Relaxed structures: C7H3IN4

In C7H3IN4 at 1.5 GPa, every I atom was replaced by Cl, Br or At. Each began in the structure of C7H3IN4, and the atoms and the lattice relaxed at 1.5 GPa within its symmetry.

C7H3BrN4 (P21), at 1.5 GPa, relaxed in r2SCAN+D3(BJ):
{"group": "P2_1", "cell": {"a": 3.969, "b": 6.535, "c": 13.155, "beta": 97.25}, "sites": [["Br", "2a", 0.2375, 0.5075, 0.5228], ["C", "2a", 0.1217, 0.9765, 0.2027], ["C", "2a", 0.1842, 0.1562, 0.1547], ["C", "2a", 0.2921, 0.928, 0.2999], ["C", "2a", 0.4209, 0.2894, 0.2061], ["C", "2a", 0.4391, 0.9804, 0.8125], ["C", "2a", 0.4792, 0.5615, 0.6502], ["C", "2a", 0.4867, 0.6057, 0.1013], ["H", "2a", 0.0566, 0.196, 0.0801], ["H", "2a", 0.061, 0.3693, 0.8344], ["H", "2a", 0.2403, 0.7857, 0.3364], ["N", "2a", 0.1949, 0.8904, 0.6617], ["N", "2a", 0.2122, 0.0325, 0.731], ["N", "2a", 0.4193, 0.7402, 0.6981], ["N", "2a", 0.4228, 0.7129, 0.0316]]}

C7H3AtN4 (P21), at 1.5 GPa, relaxed in r2SCAN+D3(BJ):
{"group": "P2_1", "cell": {"a": 4.204, "b": 6.821, "c": 12.877, "beta": 98.2}, "sites": [["At", "2a", 0.3031, 0.5812, 0.5321], ["C", "2a", 0.0175, 0.0656, 0.2605], ["C", "2a", 0.0246, 0.303, 0.8668], ["C", "2a", 0.0919, 0.9831, 0.1666], ["C", "2a", 0.17, 0.4671, 0.6779], ["C", "2a", 0.2185, 0.2052, 0.8048], ["C", "2a", 0.3868, 0.0276, 0.8093], ["C", "2a", 0.407, 0.8873, 0.889], ["H", "2a", 0.0297, 0.737, 0.0617], ["H", "2a", 0.1103, 0.2086, 0.2854], ["H", "2a", 0.2434, 0.0633, 0.1203], ["N", "2a", 0.2837, 0.2876, 0.7128], ["N", "2a", 0.4192, 0.7718, 0.9553], ["N", "2a", 0.4607, 0.5126, 0.276], ["N", "2a", 0.4818, 0.1671, 0.6655]]}

C7H3AtN4 (P21), at 1.5 GPa, relaxed in rVV10:
{"group": "P2_1", "cell": {"a": 4.203, "b": 6.799, "c": 12.942, "beta": 98.31}, "sites": [["At", "2a", 0.305, 0.585, 0.5303], ["C", "2a", 0.0188, 0.0685, 0.261], ["C", "2a", 0.0244, 0.3038, 0.8668], ["C", "2a", 0.0923, 0.9858, 0.1667], ["C", "2a", 0.169, 0.4686, 0.6772], ["C", "2a", 0.2178, 0.2041, 0.8047], ["C", "2a", 0.3861, 0.0245, 0.8098], ["C", "2a", 0.4059, 0.884, 0.8902], ["H", "2a", 0.0303, 0.7378, 0.0615], ["H", "2a", 0.1124, 0.213, 0.2858], ["H", "2a", 0.2435, 0.0671, 0.1202], ["N", "2a", 0.2828, 0.2871, 0.7124], ["N", "2a", 0.418, 0.7677, 0.9569], ["N", "2a", 0.46, 0.5073, 0.2755], ["N", "2a", 0.4831, 0.1635, 0.6651]]}
